Relaxed structures: Sc8As3Te4S

One point defect at a time was put into Sc8As3Te4S: Te-on-As antisite; H interstitial. The perfect cell has 32 atoms. Its lattice was held, and the atoms relaxed.

Sc8As3Te4S (R-3m), relaxed in r2SCAN+SOC:
{"group": "R-3m", "cell": {"a": 7.909, "c": 19.973}, "sites": [["As", "9d", 0, 0.5, 0.5], ["S", "3b", 0, 0, 0.5], ["Sc", "6c", 0, 0, 0.2378], ["Sc", "18h", 0.0038, 0.5019, 0.2363], ["Te", "3a", 0, 0, 0], ["Te", "9e", 0, 0.5, 0]]}

A neutral Te-on-As antisite in Sc8As3Te4S (R-3m), 32-atom cell, relaxed in r2SCAN:
{"group": "C2/m", "cell": {"a": 13.696, "b": 7.907, "c": 14.079, "beta": 108.92}, "sites": [["As", "2d", 0, 0.5, 0.5], ["As", "4e", 0.25, 0.25, 0], ["As", "4f", 0.25, 0.25, 0.5], ["S", "2b", 0, 0.5, 0], ["S", "2c", 0, 0, 0.5], ["Sc", "4i", 0.129, 0.5, 0.8956], ["Sc", "4i", 0.1298, 0.5, 0.3944], ["Sc", "4i", 0.1302, 0, 0.3953], ["Sc", "4i", 0.1415, 0, 0.8882], ["Sc", "8j", 0.1164, 0.2502, 0.6038], ["Sc", "8j", 0.1227, 0.2754, 0.1085], ["Te", "2a", 0, 0, 0], ["Te", "4i", 0.2473, 0, 0.7418], ["Te", "4i", 0.2488, 0, 0.2487], ["Te", "8j", 0.0002, 0.2495, 0.7505]]}

A neutral Te-on-As antisite in Sc8As3Te4S (R-3m), 32-atom cell, relaxed in PBEsol:
{"group": "C2/m", "cell": {"a": 13.509, "b": 7.799, "c": 13.922, "beta": 108.87}, "sites": [["As", "2d", 0, 0.5, 0.5], ["As", "4e", 0.25, 0.25, 0], ["As", "4f", 0.25, 0.25, 0.5], ["S", "2b", 0, 0.5, 0], ["S", "2c", 0, 0, 0.5], ["Sc", "4i", 0.1275, 0.5, 0.8951], ["Sc", "4i", 0.129, 0, 0.3954], ["Sc", "4i", 0.1295, 0.5, 0.3938], ["Sc", "4i", 0.1407, 0, 0.8876], ["Sc", "8j", 0.1158, 0.2483, 0.6039], ["Sc", "8j", 0.1219, 0.2755, 0.1087], ["Te", "2a", 0, 0, 0], ["Te", "4i", 0.2474, 0, 0.7417], ["Te", "4i", 0.2486, 0, 0.2485], ["Te", "8j", 0.0001, 0.2492, 0.7504]]}

A neutral Te-on-As antisite in Sc8As3Te4S (R-3m), 32-atom cell, relaxed in r2SCAN+SOC:
{"group": "C2/m", "cell": {"a": 13.7, "b": 7.909, "c": 14.077, "beta": 108.93}, "sites": [["As", "2d", 0, 0.5, 0.5], ["As", "4e", 0.25, 0.25, 0], ["As", "4f", 0.25, 0.25, 0.5], ["S", "2b", 0, 0.5, 0], ["S", "2c", 0, 0, 0.5], ["Sc", "4i", 0.129, 0.5, 0.8956], ["Sc", "4i", 0.1298, 0.5, 0.3944], ["Sc", "4i", 0.1302, 0, 0.3953], ["Sc", "4i", 0.1415, 0, 0.8882], ["Sc", "8j", 0.1164, 0.2502, 0.6037], ["Sc", "8j", 0.1227, 0.2754, 0.1085], ["Te", "2a", 0, 0, 0], ["Te", "4i", 0.2473, 0, 0.7418], ["Te", "4i", 0.2488, 0, 0.2487], ["Te", "8j", 0.0002, 0.2495, 0.7505]]}

A neutral H interstitial in Sc8As3Te4S (R-3m), 32-atom cell, relaxed in r2SCAN:
{"group": "R3m", "cell": {"a": 7.907, "c": 39.954}, "sites": [["As", "9b", 0.1667, 0.3335, 0.5846], ["As", "9b", 0.168, 0.336, 0.0853], ["H", "3a", 0, 0, 0.7976], ["S", "3a", 0, 0, 0.2499], ["S", "3a", 0, 0, 0.7397], ["Sc", "3a", 0, 0, 0.1201], ["Sc", "3a", 0, 0, 0.3822], ["Sc", "3a", 0, 0, 0.6201], ["Sc", "3a", 0, 0, 0.8823], ["Sc", "9b", 0.1691, 0.3382, 0.2156], ["Sc", "9b", 0.1697, 0.3394, 0.7147], ["Sc", "9b", 0.1707, 0.3414, 0.952], ["Sc", "9b", 0.19, 0.38, 0.4517], ["Te", "3a", 0, 0, 0.4992], ["Te", "3a", 0, 0, 0.9995], ["Te", "9b", 0.003, 0.5015, 0.0004], ["Te", "9b", 0.1695, 0.3389, 0.8359]]}

A neutral H interstitial in Sc8As3Te4S (R-3m), 32-atom cell, relaxed in PBEsol:
{"group": "R3m", "cell": {"a": 7.799, "c": 39.52}, "sites": [["As", "9b", 0.1668, 0.3336, 0.5846], ["As", "9b", 0.1682, 0.3364, 0.0854], ["H", "3a", 0, 0, 0.7981], ["S", "3a", 0, 0, 0.2496], ["S", "3a", 0, 0, 0.7405], ["Sc", "3a", 0, 0, 0.1203], ["Sc", "3a", 0, 0, 0.3818], ["Sc", "3a", 0, 0, 0.6202], ["Sc", "3a", 0, 0, 0.8821], ["Sc", "9b", 0.1678, 0.3355, 0.2157], ["Sc", "9b", 0.1695, 0.3389, 0.7146], ["Sc", "9b", 0.1721, 0.3442, 0.952], ["Sc", "9b", 0.1887, 0.3774, 0.4517], ["Te", "3a", 0, 0, 0.4987], ["Te", "3a", 0, 0, 0.9992], ["Te", "9b", 0.002, 0.501, 0.0005], ["Te", "9b", 0.169, 0.338, 0.8357]]}

A neutral H interstitial in Sc8As3Te4S (R-3m), 32-atom cell, relaxed in r2SCAN+SOC:
{"group": "R3m", "cell": {"a": 7.909, "c": 39.946}, "sites": [["As", "9b", 0.1667, 0.3335, 0.5846], ["As", "9b", 0.168, 0.3359, 0.0853], ["H", "3a", 0, 0, 0.7976], ["S", "3a", 0, 0, 0.2499], ["S", "3a", 0, 0, 0.7397], ["Sc", "3a", 0, 0, 0.1201], ["Sc", "3a", 0, 0, 0.3822], ["Sc", "3a", 0, 0, 0.6201], ["Sc", "3a", 0, 0, 0.8823], ["Sc", "9b", 0.1691, 0.3382, 0.2156], ["Sc", "9b", 0.1697, 0.3393, 0.7147], ["Sc", "9b", 0.1707, 0.3414, 0.952], ["Sc", "9b", 0.19, 0.3801, 0.4517], ["Te", "3a", 0, 0, 0.4993], ["Te", "3a", 0, 0, 0.9995], ["Te", "9b", 0.0031, 0.5015, 0.0004], ["Te", "9b", 0.1695, 0.3389, 0.8359]]}
